Relaxed structures from a DFT study of Pt on Zn's site in ZnInGaO4 (R3m)

They can include metastable forms and reference structures, such as a clean host or a free molecule. Learned potentials proposed many of the starting structures, and made any amorphous part.

A periodic cell (Ga9In9O36PtZn8, charge +2, net moment 2 μB), relaxed in DD-RSH-CAM:
63
Lattice="-4.966 -8.6013 0 4.966 -8.6013 0 -1.6553 -4.7785 8.5883" pbc="T T T"
Pt 0.015 -17.21 0.18
O -0.016 -15.243 0.531
O -3.259 -9.586 0.537
O 3.261 -9.568 0.531
O -1.657 -12.416 0.573
O 1.642 -12.417 0.572
O -0.008 -9.56 0.573
O -1.652 -6.692 0.577
O 1.644 -6.684 0.557
O 0.003 -3.826 0.577
O 0.011 -17.209 2.204
O -1.647 -14.336 2.481
O 1.645 -14.336 2.479
Ga -1.65 -12.422 2.533
Ga 1.654 -12.424 2.542
O -3.315 -11.465 2.516
O 0.01 -11.474 2.533
O 3.305 -11.459 2.479
Ga 0 -9.562 2.532
O -1.661 -8.599 2.517
O 1.659 -8.608 2.481
Ga -1.652 -6.681 2.544
Ga 1.652 -6.688 2.52
O 0 -5.734 2.526
Ga -0.006 -3.83 2.545
Ga -0.004 -15.226 2.583
Ga -3.25 -9.592 2.601
Ga 3.251 -9.587 2.584
O -1.606 -18.13 4.458
O -3.297 -15.299 4.458
O 0 -15.349 4.458
O 1.702 -12.452 4.507
O -5.008 -12.433 4.506
O -1.663 -12.431 4.469
O -3.361 -9.528 4.475
O 0.002 -9.547 4.469
O -1.669 -6.649 4.506
In -1.666 -14.34 5.523
In -3.315 -11.472 5.534
In -0.006 -11.464 5.509
In -1.654 -8.595 5.534
In 1.653 -8.59 5.523
In 0.027 -5.751 5.524
In -0.006 -17.199 5.619
In 1.635 -14.351 5.557
In 3.313 -11.443 5.557
O -1.669 -16.239 6.588
O -3.318 -13.378 6.576
O -0.008 -13.385 6.564
O -4.969 -10.519 6.601
O -1.669 -10.504 6.569
O 1.656 -10.502 6.565
O -3.306 -7.64 6.601
O -0.004 -7.639 6.578
O -1.649 -4.784 6.787
Zn -3.238 -13.337 8.537
Zn -0.081 -13.339 8.539
Zn 1.58 -10.464 8.539
Zn -0.001 -7.73 8.539
Zn -1.663 -16.243 8.575
Zn -4.901 -10.471 8.574
Zn -1.664 -10.508 8.561
Zn -3.315 -7.723 8.574

A periodic cell (Ga9In9O36PtZn8, charge +1, net moment 1 μB), relaxed in DD-RSH-CAM:
63
Lattice="-4.966 -8.6013 0 4.966 -8.6013 0 -1.6553 -4.7785 8.5883" pbc="T T T"
Pt 4.762 -8.48 0.192
O 0.148 -15.114 0.536
O 3.235 -9.774 0.539
O 1.708 -6.72 0.55
O -1.668 -12.396 0.573
O 1.661 -12.427 0.582
O -3.3 -9.565 0.588
O -0.031 -9.562 0.572
O -1.612 -6.684 0.579
O 0.017 -3.865 0.58
O -0.105 -17.141 2.21
O -1.637 -14.324 2.472
Ga -1.656 -12.412 2.525
Ga 1.664 -12.429 2.546
O -3.325 -11.475 2.537
O 0.01 -11.475 2.515
Ga -3.289 -9.569 2.521
Ga -0.011 -9.563 2.524
O -1.657 -8.585 2.535
O 1.655 -8.622 2.47
Ga -1.625 -6.677 2.548
Ga 1.682 -6.705 2.526
O 0.036 -5.755 2.517
Ga 0.004 -3.856 2.548
Ga 0.027 -15.193 2.553
O 1.696 -14.324 2.566
O 3.321 -11.51 2.568
Ga 3.239 -9.63 2.552
O -3.377 -9.519 4.411
O -1.633 -18.142 4.451
O -3.293 -15.302 4.47
O -0.003 -15.318 4.451
O -4.998 -12.459 4.518
O -1.659 -12.429 4.469
O 1.657 -12.426 4.512
O 0.002 -9.551 4.468
O -1.642 -6.645 4.517
In -1.67 -14.337 5.537
In -3.317 -11.469 5.497
In -0.006 -11.465 5.538
In -1.658 -8.595 5.497
In 1.649 -8.587 5.537
In -0.015 -17.193 5.56
In 1.636 -14.336 5.555
In 3.302 -11.452 5.554
In 0.004 -5.737 5.586
O -1.659 -16.245 6.592
O -3.324 -13.372 6.591
O -0.024 -13.391 6.583
O -4.944 -10.502 6.553
O -1.676 -10.5 6.557
O 1.653 -10.484 6.581
O -3.308 -7.668 6.554
O -0.013 -7.638 6.591
O -1.751 -4.724 6.754
Zn -4.828 -10.459 8.517
Zn -3.288 -7.792 8.518
Zn -3.302 -19.063 8.565
Zn -1.65 -16.251 8.587
Zn -3.308 -13.354 8.569
Zn -0.039 -13.414 8.567
Zn -1.604 -10.543 8.561
Zn -0.021 -7.662 8.569

A periodic cell (Ga9In9O36PtZn8), relaxed in DD-RSH-CAM:
63
Lattice="-4.966 -8.6013 0 4.966 -8.6013 0 -1.6553 -4.7785 8.5883" pbc="T T T"
Zn 0.005 -11.472 0.007
Pt 4.574 -8.374 0.169
O 0.167 -15.069 0.541
O 3.202 -9.813 0.542
O -1.65 -12.447 0.562
O 1.679 -12.438 0.564
O -3.054 -9.706 0.646
O 0.022 -9.551 0.562
O -1.607 -6.689 0.571
O 1.663 -6.694 0.552
O 0.023 -3.866 0.572
O -0.122 -17.132 2.192
Ga 0.03 -15.205 2.52
O -1.645 -14.34 2.487
Ga -1.659 -12.428 2.5
Ga 1.662 -12.428 2.522
O 0.005 -11.471 2.477
Ga -3.264 -9.584 2.462
Ga 0.001 -9.552 2.5
Ga 3.251 -9.626 2.521
O 1.664 -8.608 2.486
Ga -1.622 -6.67 2.542
Ga 1.672 -6.699 2.522
O 0.027 -5.75 2.523
Ga -0.001 -3.861 2.542
O 1.702 -14.322 2.578
O -3.332 -11.523 2.599
O 3.322 -11.516 2.578
O -1.619 -8.555 2.598
O -1.639 -18.142 4.437
O -0.006 -15.314 4.436
O -3.383 -9.516 4.368
O -3.311 -15.291 4.476
O -5.017 -12.466 4.521
O -1.644 -12.433 4.455
O 1.628 -12.409 4.482
O 0.013 -9.563 4.455
O -1.645 -6.625 4.521
In -3.323 -11.467 5.442
In -1.663 -8.591 5.442
In -0.019 -17.191 5.53
In -1.676 -14.336 5.524
In 1.625 -14.322 5.534
In -0.012 -11.461 5.529
In 3.284 -11.45 5.535
In 1.645 -8.582 5.524
In -0.025 -5.72 5.626
O -4.941 -10.496 6.524
O -1.692 -10.49 6.527
O -3.312 -7.675 6.525
O -1.661 -16.243 6.585
O -3.322 -13.358 6.573
O -0.038 -13.385 6.569
O 1.641 -10.476 6.568
O -0.024 -7.646 6.574
O -1.816 -4.687 6.705
Zn -4.821 -10.475 8.487
Zn -1.619 -10.534 8.536
Zn -3.272 -7.79 8.488
Zn -3.285 -13.373 8.559
Zn 0.018 -13.39 8.557
Zn 1.672 -10.524 8.556
Zn 0.006 -7.671 8.56

A periodic cell (Ga9In9O36PtZn8, charge +1, net moment 1 μB), relaxed in HSE06:
63
Lattice="-4.966 -8.6013 0 4.966 -8.6013 0 -1.6553 -4.7785 8.5883" pbc="T T T"
Pt -0.001 -0.249 0.187
O -3.073 -9.512 0.536
O 3.073 -9.515 0.532
O -0.004 -15.29 0.574
O -1.64 -12.437 0.556
O 1.635 -12.444 0.559
O -0.001 -9.559 0.576
O 1.628 -6.653 0.555
O -1.628 -6.649 0.574
O -0.001 -3.757 0.558
O 0.002 -17.34 2.218
Ga 0.001 -15.282 2.521
O -1.651 -14.343 2.511
O 1.657 -14.345 2.52
Ga -1.638 -12.434 2.511
Ga 1.652 -12.441 2.525
O -3.297 -11.467 2.493
O 0.016 -11.471 2.527
O 3.289 -11.467 2.475
Ga 0.007 -9.552 2.54
Ga -1.638 -6.663 2.546
Ga 1.644 -6.667 2.529
O 0.003 -5.694 2.524
Ga -0.007 -3.795 2.533
Ga -3.209 -9.582 2.559
Ga 3.213 -9.587 2.562
O -1.621 -8.567 2.572
O 1.632 -8.571 2.56
O 0.004 -15.395 4.422
O -1.625 -18.157 4.466
O -3.319 -15.287 4.48
O 1.697 -12.455 4.501
O -5.001 -12.418 4.501
O -1.658 -12.419 4.45
O 0.004 -9.569 4.492
O -3.343 -9.535 4.461
O -1.648 -6.66 4.507
In 1.64 -14.363 5.545
In -1.656 -14.347 5.485
In -3.309 -11.461 5.523
In 0.001 -11.472 5.517
In -1.65 -8.594 5.542
In 1.659 -8.609 5.535
In -0.011 -17.227 5.604
In 3.307 -11.487 5.591
In 0.014 -5.736 5.571
O -0.025 -13.396 6.538
O -1.663 -16.234 6.587
O -3.284 -13.361 6.564
O -4.973 -10.539 6.613
O -1.665 -10.501 6.586
O 1.664 -10.525 6.594
O -3.322 -7.654 6.603
O 0.011 -7.653 6.6
O -1.663 -4.886 6.744
Zn -3.182 -13.279 8.513
Zn -0.127 -13.289 8.498
Zn -4.929 -16.253 8.565
Zn 1.613 -16.255 8.573
Zn -1.656 -16.235 8.569
Zn -4.949 -10.526 8.578
Zn 1.636 -10.518 8.561
Zn -1.659 -10.441 8.564

A periodic cell (Ga9In9O36PtZn8, charge +1, net moment 1 μB), relaxed in DD-RSH-CAM:
63
Lattice="-4.966 -8.6013 0 4.966 -8.6013 0 -1.6553 -4.7785 8.5883" pbc="T T T"
Pt -4.761 -8.482 0.193
O -0.145 -15.114 0.541
O -3.232 -9.774 0.546
O -1.658 -12.425 0.583
O 1.662 -12.398 0.569
O 0.019 -9.566 0.567
O 3.303 -9.559 0.589
O -1.71 -6.722 0.568
O 1.614 -6.686 0.564
O -0.019 -3.864 0.582
O 0.117 -17.136 2.215
O 1.644 -14.318 2.478
Ga -1.657 -12.433 2.542
Ga 1.668 -12.413 2.528
O 0.01 -11.482 2.526
O 3.318 -11.469 2.521
Ga 0.017 -9.567 2.515
Ga 3.295 -9.568 2.525
O -1.649 -8.612 2.495
O 1.662 -8.601 2.512
Ga -1.68 -6.695 2.534
Ga 1.632 -6.691 2.533
O -0.032 -5.754 2.522
Ga -0.014 -3.849 2.548
Ga -0.021 -15.192 2.56
O -1.689 -14.33 2.557
O -3.322 -11.511 2.57
Ga -3.239 -9.628 2.558
O -1.569 -18.114 4.42
O -3.321 -15.286 4.479
O 0.01 -15.32 4.46
O -4.989 -12.446 4.508
O -1.645 -12.422 4.489
O 1.703 -12.445 4.502
O -0.008 -9.558 4.451
O -3.344 -9.54 4.457
O -1.677 -6.661 4.501
In -1.649 -14.336 5.528
In -3.314 -11.476 5.536
In 0.001 -11.468 5.512
In 3.327 -11.444 5.545
In -1.662 -8.605 5.521
In 1.663 -8.594 5.483
In 0.013 -17.182 5.592
In 1.664 -14.327 5.58
In 0.009 -5.744 5.567
O 1.656 -10.483 6.529
O -1.669 -16.247 6.576
O -3.298 -13.385 6.59
O 0.016 -13.383 6.583
O -4.964 -10.496 6.592
O -1.671 -10.51 6.577
O -0.004 -7.677 6.555
O -3.296 -7.627 6.601
O -1.567 -4.72 6.748
Zn 1.527 -10.454 8.505
Zn -0.02 -7.792 8.519
Zn -0.009 -19.069 8.574
Zn -1.667 -16.254 8.574
Zn -3.278 -13.409 8.567
Zn -0.006 -13.362 8.565
Zn -1.713 -10.544 8.572
Zn -3.291 -7.657 8.58
